Relaxed structures: Hf2Zr3N5

A uniaxial stress strained Hf2Zr3N5 along [1-100]. Positive strain is tensile. Indices refer to the conventional cell of the ordered crystal (R-3m). On the cubic axes of the simpler crystal in which Zr and Hf aren't told apart, [1-100] is of the type <211>. The atoms and the rest of the lattice relaxed, so that the only stress is the imposed one.

Hf2Zr3N5 (R-3m), -2.4% uniaxial strain along [1-100], relaxed in PBEsol (VASP):
{"group": "C2/m", "cell": {"a": 5.404, "b": 3.217, "c": 13.37, "beta": 98.28}, "sites": [["Hf", "4i", 0.1004, 0, 0.3007], ["N", "2a", 0, 0, 0], ["N", "4i", 0.0987, 0.5, 0.7956], ["N", "4i", 0.2013, 0, 0.604], ["Zr", "2d", 0, 0.5, 0.5], ["Zr", "4i", 0.1994, 0.5, 0.1]]}

Hf2Zr3N5 (R-3m), -1.2% uniaxial strain along [1-100], relaxed in PBEsol (VASP):
{"group": "C2/m", "cell": {"a": 5.471, "b": 3.207, "c": 13.314, "beta": 98.14}, "sites": [["Hf", "4i", 0.1004, 0, 0.3007], ["N", "2a", 0, 0, 0], ["N", "4i", 0.0986, 0.5, 0.7956], ["N", "4i", 0.2013, 0, 0.604], ["Zr", "2d", 0, 0.5, 0.5], ["Zr", "4i", 0.1997, 0.5, 0.0999]]}

Hf2Zr3N5 (R-3m), +1.2% uniaxial strain along [1-100], relaxed in PBEsol (VASP):
{"group": "C2/m", "cell": {"a": 5.604, "b": 3.188, "c": 13.2, "beta": 97.9}, "sites": [["Hf", "4i", 0.1001, 0, 0.3007], ["N", "2a", 0, 0, 0], ["N", "4i", 0.0985, 0.5, 0.7957], ["N", "4i", 0.2014, 0, 0.604], ["Zr", "2d", 0, 0.5, 0.5], ["Zr", "4i", 0.2001, 0.5, 0.0998]]}

Hf2Zr3N5 (R-3m), +2.4% uniaxial strain along [1-100], relaxed in PBEsol (VASP):
{"group": "C2/m", "cell": {"a": 5.67, "b": 3.181, "c": 13.143, "beta": 97.85}, "sites": [["Hf", "4i", 0.1001, 0, 0.3008], ["N", "2a", 0, 0, 0], ["N", "4i", 0.0985, 0.5, 0.7957], ["N", "4i", 0.2014, 0, 0.6039], ["Zr", "2d", 0, 0.5, 0.5], ["Zr", "4i", 0.2003, 0.5, 0.0997]]}

Hf2Zr3N5 (R-3m), +2.4% uniaxial strain along [1-100], other dimensions held, relaxed in PBEsol (VASP):
{"group": "C2/m", "cell": {"a": 5.67, "b": 3.197, "c": 13.262, "beta": 98.19}, "sites": [["Hf", "4i", 0.1, 0, 0.3008], ["N", "2a", 0, 0, 0], ["N", "4i", 0.0985, 0.5, 0.7955], ["N", "4i", 0.2014, 0, 0.6041], ["Zr", "2d", 0, 0.5, 0.5], ["Zr", "4i", 0.2003, 0.5, 0.0996]]}
